Relaxed structures: InBi4Te7

One point defect at a time was put into InBi4Te7: Te vacancy (site 3 of 4); Bi vacancy (site 1 of 2); Te-on-Bi antisite (site 1 of 2). The perfect cell has 36 atoms. Its lattice was held, and the atoms relaxed.

InBi4Te7 (P-3m1), relaxed in rVV10:
{"group": "P-3m1", "cell": {"a": 4.489, "c": 24.327}, "sites": [["Bi", "2d", "1/3", "2/3", 0.585], ["Bi", "2d", "1/3", "2/3", 0.8391], ["In", "1a", 0, 0, 0], ["Te", "1b", 0, 0, 0.5], ["Te", "2c", 0, 0, 0.2325], ["Te", "2d", "1/3", "2/3", 0.0755], ["Te", "2d", "1/3", "2/3", 0.3433]]}

A neutral Te vacancy (site 3 of 4) in InBi4Te7 (P-3m1), 36-atom cell, relaxed in r2SCAN+D3(BJ):
{"group": "P31m", "cell": {"a": 7.58, "c": 24.561}, "sites": [["Bi", "1a", 0, 0, 0.1568], ["Bi", "1a", 0, 0, 0.4232], ["Bi", "2b", "1/3", "2/3", 0.1558], ["Bi", "2b", "1/3", "2/3", 0.4172], ["Bi", "3c", 0, 0.3096, 0.5861], ["Bi", "3c", 0, 0.3333, 0.8407], ["In", "3c", 0, 0.6669, 0.9985], ["Te", "1a", 0, 0, 0.9251], ["Te", "2b", "1/3", "2/3", 0.6507], ["Te", "2b", "1/3", "2/3", 0.9262], ["Te", "3c", 0, 0.3306, 0.349], ["Te", "3c", 0, 0.3338, 0.0716], ["Te", "3c", 0, 0.6591, 0.5031], ["Te", "3c", 0, 0.6664, 0.2266], ["Te", "3c", 0, 0.6704, 0.7705]]}

A neutral Te vacancy (site 3 of 4) in InBi4Te7 (P-3m1), 36-atom cell, relaxed in rVV10:
{"group": "P31m", "cell": {"a": 7.775, "c": 24.327}, "sites": [["Bi", "1a", 0, 0, 0.1619], ["Bi", "1a", 0, 0, 0.4193], ["Bi", "2b", "1/3", "2/3", 0.1601], ["Bi", "2b", "1/3", "2/3", 0.4156], ["Bi", "3c", 0, 0.3173, 0.5874], ["Bi", "3c", 0, 0.3346, 0.8364], ["In", "3c", 0, 0.6679, 0.9986], ["Te", "1a", 0, 0, 0.9216], ["Te", "2b", "1/3", "2/3", 0.6547], ["Te", "2b", "1/3", "2/3", 0.9231], ["Te", "3c", 0, 0.3299, 0.3451], ["Te", "3c", 0, 0.3342, 0.0755], ["Te", "3c", 0, 0.6548, 0.5036], ["Te", "3c", 0, 0.6658, 0.233], ["Te", "3c", 0, 0.6718, 0.7648]]}

A neutral Bi vacancy (site 1 of 2) in InBi4Te7 (P-3m1), 36-atom cell, relaxed in r2SCAN+D3(BJ):
{"group": "P31m", "cell": {"a": 7.58, "c": 24.561}, "sites": [["Bi", "1a", 0, 0, 0.4147], ["Bi", "2b", "1/3", "2/3", 0.1691], ["Bi", "2b", "1/3", "2/3", 0.4145], ["Bi", "3c", 0, 0.3329, 0.8429], ["Bi", "3c", 0, 0.3332, 0.5819], ["In", "3c", 0, 0.6634, 0.004], ["Te", "1a", 0, 0, 0.6527], ["Te", "1a", 0, 0, 0.9291], ["Te", "2b", "1/3", "2/3", 0.6526], ["Te", "2b", "1/3", "2/3", 0.9281], ["Te", "3c", 0, 0.3317, 0.0643], ["Te", "3c", 0, 0.333, 0.345], ["Te", "3c", 0, 0.6663, 0.5], ["Te", "3c", 0, 0.6663, 0.7735], ["Te", "3c", 0, 0.6748, 0.2261]]}

A neutral Bi vacancy (site 1 of 2) in InBi4Te7 (P-3m1), 36-atom cell, relaxed in rVV10:
{"group": "P31m", "cell": {"a": 7.775, "c": 24.327}, "sites": [["Bi", "1a", 0, 0, 0.411], ["Bi", "2b", "1/3", "2/3", 0.1703], ["Bi", "2b", "1/3", "2/3", 0.412], ["Bi", "3c", 0, 0.3331, 0.8409], ["Bi", "3c", 0, 0.3333, 0.5831], ["In", "3c", 0, 0.662, 0.0061], ["Te", "1a", 0, 0, 0.6557], ["Te", "1a", 0, 0, 0.9292], ["Te", "2b", "1/3", "2/3", 0.6556], ["Te", "2b", "1/3", "2/3", 0.9276], ["Te", "3c", 0, 0.3318, 0.0693], ["Te", "3c", 0, 0.3348, 0.3404], ["Te", "3c", 0, 0.6663, 0.7697], ["Te", "3c", 0, 0.6666, 0.4993], ["Te", "3c", 0, 0.6803, 0.2285]]}

A neutral Te-on-Bi antisite (site 1 of 2) in InBi4Te7 (P-3m1), 36-atom cell, relaxed in r2SCAN+D3(BJ):
{"group": "P31m", "cell": {"a": 7.58, "c": 24.561}, "sites": [["Bi", "1a", 0, 0, 0.4152], ["Bi", "2b", "1/3", "2/3", 0.1625], ["Bi", "2b", "1/3", "2/3", 0.4158], ["Bi", "3c", 0, 0.3337, 0.5825], ["Bi", "3c", 0, 0.3337, 0.8436], ["In", "3c", 0, 0.6604, 0.0009], ["Te", "1a", 0, 0, 0.1443], ["Te", "1a", 0, 0, 0.6528], ["Te", "1a", 0, 0, 0.9314], ["Te", "2b", "1/3", "2/3", 0.6526], ["Te", "2b", "1/3", "2/3", 0.9269], ["Te", "3c", 0, 0.331, 0.0738], ["Te", "3c", 0, 0.3349, 0.3455], ["Te", "3c", 0, 0.6664, 0.7737], ["Te", "3c", 0, 0.6671, 0.4993], ["Te", "3c", 0, 0.6739, 0.2278]]}

A neutral Te-on-Bi antisite (site 1 of 2) in InBi4Te7 (P-3m1), 36-atom cell, relaxed in rVV10:
{"group": "P31m", "cell": {"a": 7.775, "c": 24.327}, "sites": [["Bi", "1a", 0, 0, 0.4133], ["Bi", "2b", "1/3", "2/3", 0.1628], ["Bi", "2b", "1/3", "2/3", 0.4145], ["Bi", "3c", 0, 0.3327, 0.8391], ["Bi", "3c", 0, 0.3338, 0.5844], ["In", "3c", 0, 0.661, 0.0002], ["Te", "1a", 0, 0, 0.1566], ["Te", "1a", 0, 0, 0.6562], ["Te", "1a", 0, 0, 0.9266], ["Te", "2b", "1/3", "2/3", 0.6561], ["Te", "2b", "1/3", "2/3", 0.9234], ["Te", "3c", 0, 0.3299, 0.0789], ["Te", "3c", 0, 0.3368, 0.3421], ["Te", "3c", 0, 0.6662, 0.7674], ["Te", "3c", 0, 0.6679, 0.4991], ["Te", "3c", 0, 0.673, 0.2332]]}
